Relaxed structures: ZrNb2Si2C5

In ZrNb2Si2C5, every Zr atom was replaced by Ti, V or Hf. Each began in the structure of ZrNb2Si2C5, and the atoms and the lattice relaxed within its symmetry.

ZrNb2Si2C5 (P3m1), relaxed in r2SCAN (VASP):
{"group": "P3m1", "cell": {"a": 3.298, "c": 13.881}, "sites": [["C", "1a", 0, 0, 0.5627], ["C", "1a", 0, 0, 0.9605], ["C", "1b", "1/3", "2/3", 0.1383], ["C", "1b", "1/3", "2/3", 0.7343], ["C", "1c", "2/3", "1/3", 0.3512], ["Nb", "1a", 0, 0, 0.4057], ["Nb", "1c", "2/3", "1/3", 0.2006], ["Si", "1b", "1/3", "2/3", 0.6001], ["Si", "1b", "1/3", "2/3", 0.9997], ["Zr", "1a", 0, 0, 0.7968]]}

ZrNb2Si2C5 (P3m1), relaxed in PBEsol (VASP):
{"group": "P3m1", "cell": {"a": 3.277, "c": 13.846}, "sites": [["C", "1a", 0, 0, 0.5622], ["C", "1a", 0, 0, 0.9607], ["C", "1b", "1/3", "2/3", 0.1385], ["C", "1b", "1/3", "2/3", 0.7342], ["C", "1c", "2/3", "1/3", 0.3512], ["Nb", "1a", 0, 0, 0.4062], ["Nb", "1c", "2/3", "1/3", 0.201], ["Si", "1b", "1/3", "2/3", 0.5993], ["Si", "1b", "1/3", "2/3", 0.9992], ["Zr", "1a", 0, 0, 0.7976]]}

ZrNb2Si2C5 (P3m1), relaxed in vdW-DF2 (VASP):
{"group": "P3m1", "cell": {"a": 3.357, "c": 14.21}, "sites": [["C", "1a", 0, 0, 0.5618], ["C", "1a", 0, 0, 0.9601], ["C", "1b", "1/3", "2/3", 0.138], ["C", "1b", "1/3", "2/3", 0.7346], ["C", "1c", "2/3", "1/3", 0.3511], ["Nb", "1a", 0, 0, 0.405], ["Nb", "1c", "2/3", "1/3", 0.2004], ["Si", "1b", "1/3", "2/3", 0.0004], ["Si", "1b", "1/3", "2/3", 0.6012], ["Zr", "1a", 0, 0, 0.7974]]}

TiNb2Si2C5 (P3m1), relaxed in PBEsol (VASP):
{"group": "P3m1", "cell": {"a": 3.232, "c": 13.533}, "sites": [["C", "1a", 0, 0, 0.5707], ["C", "1a", 0, 0, 0.9497], ["C", "1b", "1/3", "2/3", 0.1309], ["C", "1b", "1/3", "2/3", 0.7479], ["C", "1c", "2/3", "1/3", 0.3506], ["Nb", "1a", 0, 0, 0.4103], ["Nb", "1c", "2/3", "1/3", 0.1971], ["Si", "1b", "1/3", "2/3", 0.6091], ["Si", "1b", "1/3", "2/3", 0.9881], ["Ti", "1a", 0, 0, 0.7957]]}

TiNb2Si2C5 (P3m1), relaxed in vdW-DF2 (VASP):
{"group": "P3m1", "cell": {"a": 3.301, "c": 13.939}, "sites": [["C", "1a", 0, 0, 0.5696], ["C", "1a", 0, 0, 0.9503], ["C", "1b", "1/3", "2/3", 0.1305], ["C", "1b", "1/3", "2/3", 0.747], ["C", "1c", "2/3", "1/3", 0.3499], ["Nb", "1a", 0, 0, 0.4092], ["Nb", "1c", "2/3", "1/3", 0.1966], ["Si", "1b", "1/3", "2/3", 0.61], ["Si", "1b", "1/3", "2/3", 0.9901], ["Ti", "1a", 0, 0, 0.7968]]}

VNb2Si2C5 (P3m1), unstable to distortion according to a learned potential, relaxed in PBEsol (VASP):
{"group": "P3m1", "cell": {"a": 3.195, "c": 13.482}, "sites": [["C", "1a", 0, 0, 0.5779], ["C", "1a", 0, 0, 0.9434], ["C", "1b", "1/3", "2/3", 0.126], ["C", "1b", "1/3", "2/3", 0.7563], ["C", "1c", "2/3", "1/3", 0.3466], ["Nb", "1a", 0, 0, 0.4121], ["Nb", "1c", "2/3", "1/3", 0.1943], ["Si", "1b", "1/3", "2/3", 0.6097], ["Si", "1b", "1/3", "2/3", 0.9862], ["V", "1a", 0, 0, 0.7975]]}

VNb2Si2C5 (P3m1), unstable to distortion according to a learned potential, relaxed in vdW-DF2 (VASP):
{"group": "P3m1", "cell": {"a": 3.261, "c": 13.942}, "sites": [["C", "1a", 0, 0, 0.5745], ["C", "1a", 0, 0, 0.9459], ["C", "1b", "1/3", "2/3", 0.1262], ["C", "1b", "1/3", "2/3", 0.754], ["C", "1c", "2/3", "1/3", 0.3461], ["Nb", "1a", 0, 0, 0.4102], ["Nb", "1c", "2/3", "1/3", 0.1943], ["Si", "1b", "1/3", "2/3", 0.6106], ["Si", "1b", "1/3", "2/3", 0.9886], ["V", "1a", 0, 0, 0.7997]]}

HfNb2Si2C5 (P3m1), relaxed in PBEsol (VASP):
{"group": "P3m1", "cell": {"a": 3.276, "c": 13.775}, "sites": [["C", "1a", 0, 0, 0.5634], ["C", "1a", 0, 0, 0.9585], ["C", "1b", "1/3", "2/3", 0.1374], ["C", "1b", "1/3", "2/3", 0.7364], ["C", "1c", "2/3", "1/3", 0.3513], ["Hf", "1a", 0, 0, 0.7972], ["Nb", "1a", 0, 0, 0.4067], ["Nb", "1c", "2/3", "1/3", 0.2004], ["Si", "1b", "1/3", "2/3", 0.6011], ["Si", "1b", "1/3", "2/3", 0.9977]]}

HfNb2Si2C5 (P3m1), relaxed in vdW-DF2 (VASP):
{"group": "P3m1", "cell": {"a": 3.355, "c": 14.143}, "sites": [["C", "1a", 0, 0, 0.5629], ["C", "1a", 0, 0, 0.958], ["C", "1b", "1/3", "2/3", 0.1368], ["C", "1b", "1/3", "2/3", 0.7367], ["C", "1c", "2/3", "1/3", 0.3511], ["Hf", "1a", 0, 0, 0.7971], ["Nb", "1a", 0, 0, 0.4056], ["Nb", "1c", "2/3", "1/3", 0.1998], ["Si", "1b", "1/3", "2/3", 0.6028], ["Si", "1b", "1/3", "2/3", 0.9991]]}

TiNb2Si2C5 (P3m1), held on the lattice of ZrNb2Si2C5, relaxed in r2SCAN (VASP):
{"group": "P3m1", "cell": {"a": 3.299, "c": 13.878}, "sites": [["C", "1a", 0, 0, 0.5689], ["C", "1a", 0, 0, 0.9506], ["C", "1b", "1/3", "2/3", 0.1323], ["C", "1b", "1/3", "2/3", 0.7468], ["C", "1c", "2/3", "1/3", 0.3505], ["Nb", "1a", 0, 0, 0.408], ["Nb", "1c", "2/3", "1/3", 0.1972], ["Si", "1b", "1/3", "2/3", 0.6092], ["Si", "1b", "1/3", "2/3", 0.9907], ["Ti", "1a", 0, 0, 0.7958]]}

TiNb2Si2C5 (P3m1), held on the lattice of ZrNb2Si2C5, relaxed in PBEsol (VASP):
{"group": "P3m1", "cell": {"a": 3.277, "c": 13.847}, "sites": [["C", "1a", 0, 0, 0.5687], ["C", "1a", 0, 0, 0.9503], ["C", "1b", "1/3", "2/3", 0.1325], ["C", "1b", "1/3", "2/3", 0.7471], ["C", "1c", "2/3", "1/3", 0.3505], ["Nb", "1a", 0, 0, 0.4087], ["Nb", "1c", "2/3", "1/3", 0.1976], ["Si", "1b", "1/3", "2/3", 0.6087], ["Si", "1b", "1/3", "2/3", 0.9899], ["Ti", "1a", 0, 0, 0.7961]]}

TiNb2Si2C5 (P3m1), held on the lattice of ZrNb2Si2C5, relaxed in vdW-DF2 (VASP):
{"group": "P3m1", "cell": {"a": 3.356, "c": 14.215}, "sites": [["C", "1a", 0, 0, 0.5679], ["C", "1a", 0, 0, 0.9505], ["C", "1b", "1/3", "2/3", 0.1322], ["C", "1b", "1/3", "2/3", 0.7468], ["C", "1c", "2/3", "1/3", 0.3504], ["Nb", "1a", 0, 0, 0.4075], ["Nb", "1c", "2/3", "1/3", 0.197], ["Si", "1b", "1/3", "2/3", 0.6096], ["Si", "1b", "1/3", "2/3", 0.9914], ["Ti", "1a", 0, 0, 0.7966]]}
